Relaxed structures: In2W3O12

Biaxial strain was applied to In2W3O12 in the (001) plane. Positive strain is tensile. The atoms and the rest of the lattice relaxed, so that the only stress is the imposed one.

In2W3O12 (Pbcn), relaxed in HSE06:
{"group": "Pbcn", "cell": {"a": 13.599, "b": 9.72, "c": 9.817}, "sites": [["In", "8d", 0.1177, 0.2503, 0.9666], ["O", "8d", 0.0308, 0.1803, 0.5677], ["O", "8d", 0.0647, 0.3681, 0.1338], ["O", "8d", 0.0851, 0.4224, 0.8373], ["O", "8d", 0.1405, 0.072, 0.0885], ["O", "8d", 0.1646, 0.1404, 0.7894], ["O", "8d", 0.2384, 0.1815, 0.5142], ["W", "4c", 0, 0.4724, 0.25], ["W", "8d", 0.1444, 0.1077, 0.6145]]}

In2W3O12 (Pbcn), relaxed in PBEsol:
{"group": "Pbcn", "cell": {"a": 13.512, "b": 9.706, "c": 9.818}, "sites": [["In", "8d", 0.1184, 0.2506, 0.965], ["O", "8d", 0.0293, 0.1787, 0.5764], ["O", "8d", 0.0602, 0.3705, 0.1274], ["O", "8d", 0.0903, 0.4193, 0.8301], ["O", "8d", 0.1396, 0.0769, 0.0934], ["O", "8d", 0.1701, 0.1355, 0.7939], ["O", "8d", 0.2381, 0.178, 0.5143], ["W", "4c", 0, 0.4749, 0.25], ["W", "8d", 0.1448, 0.1042, 0.6188]]}

In2W3O12 (Pbcn), relaxed in r2SCAN+D3(BJ)+SOC:
{"group": "Pbcn", "cell": {"a": 13.23, "b": 9.671, "c": 9.726}, "sites": [["In", "8d", 0.1203, 0.2511, 0.962], ["O", "8d", 0.0259, 0.1683, 0.5879], ["O", "8d", 0.0532, 0.3732, 0.1189], ["O", "8d", 0.0959, 0.4163, 0.8195], ["O", "8d", 0.1418, 0.0855, 0.1015], ["O", "8d", 0.1793, 0.1308, 0.7968], ["O", "8d", 0.2355, 0.17, 0.5105], ["W", "4c", 0, 0.4767, 0.25], ["W", "8d", 0.1458, 0.0963, 0.6236]]}

In2W3O12 (Pbcn), -1.5% biaxial strain in the (001) plane, relaxed in HSE06:
{"group": "Pbcn", "cell": {"a": 13.394, "b": 9.572, "c": 9.916}, "sites": [["In", "8d", 0.1191, 0.2513, 0.9633], ["O", "8d", 0.0289, 0.1786, 0.5804], ["O", "8d", 0.0596, 0.368, 0.1277], ["O", "8d", 0.0906, 0.4215, 0.829], ["O", "8d", 0.1397, 0.0776, 0.0937], ["O", "8d", 0.1715, 0.1355, 0.7929], ["O", "8d", 0.2371, 0.1783, 0.5156], ["W", "4c", 0, 0.4721, 0.25], ["W", "8d", 0.1451, 0.1042, 0.6208]]}

In2W3O12 (Pbcn), -1.5% biaxial strain in the (001) plane, relaxed in PBEsol:
{"group": "Pbcn", "cell": {"a": 13.305, "b": 9.559, "c": 9.894}, "sites": [["In", "8d", 0.1198, 0.2515, 0.9621], ["O", "8d", 0.0272, 0.1758, 0.5873], ["O", "8d", 0.0554, 0.3703, 0.1222], ["O", "8d", 0.095, 0.4183, 0.8225], ["O", "8d", 0.1394, 0.0829, 0.0987], ["O", "8d", 0.1764, 0.1314, 0.7969], ["O", "8d", 0.2366, 0.1745, 0.5149], ["W", "4c", 0, 0.4746, 0.25], ["W", "8d", 0.1454, 0.1005, 0.6245]]}

In2W3O12 (Pbcn), -1.5% biaxial strain in the (001) plane, relaxed in r2SCAN:
{"group": "Pbcn", "cell": {"a": 13.209, "b": 9.556, "c": 9.863}, "sites": [["In", "8d", 0.1203, 0.2517, 0.9612], ["O", "8d", 0.0261, 0.1712, 0.5906], ["O", "8d", 0.0529, 0.3715, 0.1193], ["O", "8d", 0.0966, 0.4171, 0.8189], ["O", "8d", 0.1406, 0.086, 0.1014], ["O", "8d", 0.1794, 0.1302, 0.7974], ["O", "8d", 0.2358, 0.1712, 0.5134], ["W", "4c", 0, 0.4752, 0.25], ["W", "8d", 0.146, 0.0975, 0.6258]]}

In2W3O12 (Pbcn), -1.5% biaxial strain in the (001) plane, relaxed in r2SCAN+D3(BJ)+SOC:
{"group": "Pbcn", "cell": {"a": 13.037, "b": 9.525, "c": 9.782}, "sites": [["In", "8d", 0.1214, 0.252, 0.9596], ["O", "8d", 0.0239, 0.1637, 0.595], ["O", "8d", 0.0487, 0.3728, 0.1144], ["O", "8d", 0.0997, 0.4153, 0.8127], ["O", "8d", 0.1429, 0.0921, 0.1066], ["O", "8d", 0.1846, 0.1283, 0.7985], ["O", "8d", 0.2342, 0.1657, 0.51], ["W", "4c", 0, 0.4759, 0.25], ["W", "8d", 0.1466, 0.0925, 0.6279]]}

In2W3O12 (Pbcn), +1.5% biaxial strain in the (001) plane, relaxed in HSE06:
{"group": "Pbcn", "cell": {"a": 13.802, "b": 9.864, "c": 9.698}, "sites": [["In", "8d", 0.116, 0.2494, 0.9704], ["O", "8d", 0.0331, 0.1817, 0.553], ["O", "8d", 0.0692, 0.3689, 0.1398], ["O", "8d", 0.0797, 0.4226, 0.845], ["O", "8d", 0.1411, 0.0668, 0.0837], ["O", "8d", 0.157, 0.1453, 0.786], ["O", "8d", 0.2401, 0.1838, 0.5135], ["W", "4c", 0, 0.4731, 0.25], ["W", "8d", 0.1437, 0.1108, 0.6081]]}

In2W3O12 (Pbcn), +1.5% biaxial strain in the (001) plane, relaxed in PBEsol:
{"group": "Pbcn", "cell": {"a": 13.711, "b": 9.85, "c": 9.728}, "sites": [["In", "8d", 0.1169, 0.2496, 0.9684], ["O", "8d", 0.0314, 0.1806, 0.563], ["O", "8d", 0.0651, 0.3709, 0.1333], ["O", "8d", 0.0851, 0.4199, 0.838], ["O", "8d", 0.1404, 0.0712, 0.088], ["O", "8d", 0.1629, 0.1402, 0.7905], ["O", "8d", 0.2396, 0.1812, 0.5138], ["W", "4c", 0, 0.4754, 0.25], ["W", "8d", 0.1442, 0.1077, 0.6126]]}

In2W3O12 (Pbcn), +1.5% biaxial strain in the (001) plane, relaxed in r2SCAN:
{"group": "Pbcn", "cell": {"a": 13.611, "b": 9.847, "c": 9.716}, "sites": [["In", "8d", 0.1178, 0.2498, 0.967], ["O", "8d", 0.03, 0.1772, 0.5692], ["O", "8d", 0.0632, 0.3713, 0.1307], ["O", "8d", 0.0869, 0.4195, 0.8348], ["O", "8d", 0.1409, 0.0737, 0.0907], ["O", "8d", 0.1669, 0.1383, 0.7915], ["O", "8d", 0.2384, 0.1787, 0.5121], ["W", "4c", 0, 0.4755, 0.25], ["W", "8d", 0.1446, 0.105, 0.6147]]}

In2W3O12 (Pbcn), +1.5% biaxial strain in the (001) plane, relaxed in r2SCAN+D3(BJ)+SOC:
{"group": "Pbcn", "cell": {"a": 13.434, "b": 9.815, "c": 9.668}, "sites": [["In", "8d", 0.1189, 0.2502, 0.9649], ["O", "8d", 0.0282, 0.1724, 0.5784], ["O", "8d", 0.0577, 0.3737, 0.1237], ["O", "8d", 0.0918, 0.4169, 0.8265], ["O", "8d", 0.1412, 0.0792, 0.0962], ["O", "8d", 0.1731, 0.1338, 0.7948], ["O", "8d", 0.2373, 0.1738, 0.511], ["W", "4c", 0, 0.4775, 0.25], ["W", "8d", 0.1452, 0.1002, 0.6188]]}

In2W3O12 (Pbcn), +3% biaxial strain in the (001) plane, relaxed in HSE06:
{"group": "Pbcn", "cell": {"a": 14.006, "b": 10.01, "c": 9.544}, "sites": [["In", "8d", 0.1146, 0.2484, 0.9745], ["O", "8d", 0.0351, 0.1826, 0.5394], ["O", "8d", 0.0731, 0.3698, 0.1459], ["O", "8d", 0.0744, 0.4225, 0.8525], ["O", "8d", 0.1413, 0.0621, 0.0792], ["O", "8d", 0.1502, 0.1501, 0.7829], ["O", "8d", 0.2412, 0.1857, 0.5126], ["W", "4c", 0, 0.4739, 0.25], ["W", "8d", 0.1429, 0.1136, 0.6019]]}

In2W3O12 (Pbcn), +3% biaxial strain in the (001) plane, relaxed in PBEsol:
{"group": "Pbcn", "cell": {"a": 13.913, "b": 9.996, "c": 9.594}, "sites": [["In", "8d", 0.1152, 0.2485, 0.973], ["O", "8d", 0.0335, 0.1816, 0.545], ["O", "8d", 0.0719, 0.3704, 0.1426], ["O", "8d", 0.0777, 0.4213, 0.8494], ["O", "8d", 0.1416, 0.0651, 0.082], ["O", "8d", 0.1539, 0.1471, 0.7856], ["O", "8d", 0.2408, 0.1848, 0.5119], ["W", "4c", 0, 0.4749, 0.25], ["W", "8d", 0.1432, 0.1117, 0.6047]]}

In2W3O12 (Pbcn), +3% biaxial strain in the (001) plane, relaxed in r2SCAN:
{"group": "Pbcn", "cell": {"a": 13.812, "b": 9.992, "c": 9.595}, "sites": [["In", "8d", 0.116, 0.2488, 0.9722], ["O", "8d", 0.0321, 0.1785, 0.5491], ["O", "8d", 0.0724, 0.3694, 0.143], ["O", "8d", 0.0777, 0.4222, 0.8496], ["O", "8d", 0.1427, 0.0669, 0.0843], ["O", "8d", 0.1568, 0.1466, 0.7858], ["O", "8d", 0.2396, 0.1833, 0.5093], ["W", "4c", 0, 0.4739, 0.25], ["W", "8d", 0.1435, 0.1099, 0.6059]]}

In2W3O12 (Pbcn), +3% biaxial strain in the (001) plane, relaxed in r2SCAN+D3(BJ)+SOC:
{"group": "Pbcn", "cell": {"a": 13.632, "b": 9.96, "c": 9.596}, "sites": [["In", "8d", 0.1176, 0.2491, 0.9685], ["O", "8d", 0.0301, 0.1749, 0.5645], ["O", "8d", 0.0645, 0.3728, 0.1318], ["O", "8d", 0.0856, 0.4187, 0.837], ["O", "8d", 0.1422, 0.0726, 0.09], ["O", "8d", 0.1656, 0.1394, 0.7906], ["O", "8d", 0.2384, 0.1782, 0.5096], ["W", "4c", 0, 0.4769, 0.25], ["W", "8d", 0.1445, 0.1045, 0.612]]}

In2W3O12 (Pbcn), +3% biaxial strain in the (001) plane, other dimensions held, relaxed in HSE06:
{"group": "Pbcn", "cell": {"a": 14.006, "b": 10.01, "c": 9.818}, "sites": [["In", "8d", 0.1138, 0.2491, 0.9725], ["O", "8d", 0.0362, 0.1859, 0.5468], ["O", "8d", 0.0679, 0.3715, 0.1404], ["O", "8d", 0.0774, 0.4211, 0.8455], ["O", "8d", 0.1388, 0.0615, 0.0781], ["O", "8d", 0.1499, 0.1471, 0.784], ["O", "8d", 0.2428, 0.185, 0.5215], ["W", "4c", 0, 0.4749, 0.25], ["W", "8d", 0.1432, 0.1136, 0.6069]]}

In2W3O12 (Pbcn), +3% biaxial strain in the (001) plane, other dimensions held, relaxed in PBEsol:
{"group": "Pbcn", "cell": {"a": 13.913, "b": 9.996, "c": 9.818}, "sites": [["In", "8d", 0.1143, 0.2491, 0.9717], ["O", "8d", 0.0348, 0.185, 0.5492], ["O", "8d", 0.0678, 0.3717, 0.1387], ["O", "8d", 0.0798, 0.4201, 0.844], ["O", "8d", 0.1393, 0.0641, 0.0803], ["O", "8d", 0.1522, 0.1451, 0.7863], ["O", "8d", 0.2426, 0.1848, 0.5199], ["W", "4c", 0, 0.4757, 0.25], ["W", "8d", 0.1434, 0.1122, 0.6083]]}

In2W3O12 (Pbcn), +3% biaxial strain in the (001) plane, other dimensions held, relaxed in r2SCAN:
{"group": "Pbcn", "cell": {"a": 13.812, "b": 9.992, "c": 9.795}, "sites": [["In", "8d", 0.1151, 0.2492, 0.9709], ["O", "8d", 0.0335, 0.182, 0.5535], ["O", "8d", 0.0674, 0.3717, 0.1377], ["O", "8d", 0.0808, 0.4201, 0.8428], ["O", "8d", 0.1402, 0.0661, 0.0829], ["O", "8d", 0.1555, 0.1438, 0.7872], ["O", "8d", 0.2415, 0.183, 0.5176], ["W", "4c", 0, 0.4756, 0.25], ["W", "8d", 0.1437, 0.11, 0.6096]]}

In2W3O12 (Pbcn), +3% biaxial strain in the (001) plane, other dimensions held, relaxed in r2SCAN+D3(BJ)+SOC:
{"group": "Pbcn", "cell": {"a": 13.632, "b": 9.96, "c": 9.73}, "sites": [["In", "8d", 0.1168, 0.2494, 0.969], ["O", "8d", 0.031, 0.1772, 0.5624], ["O", "8d", 0.0654, 0.3721, 0.1339], ["O", "8d", 0.0842, 0.4195, 0.8388], ["O", "8d", 0.1415, 0.0708, 0.0879], ["O", "8d", 0.1625, 0.1405, 0.7897], ["O", "8d", 0.2395, 0.1799, 0.5136], ["W", "4c", 0, 0.476, 0.25], ["W", "8d", 0.1444, 0.1061, 0.6126]]}
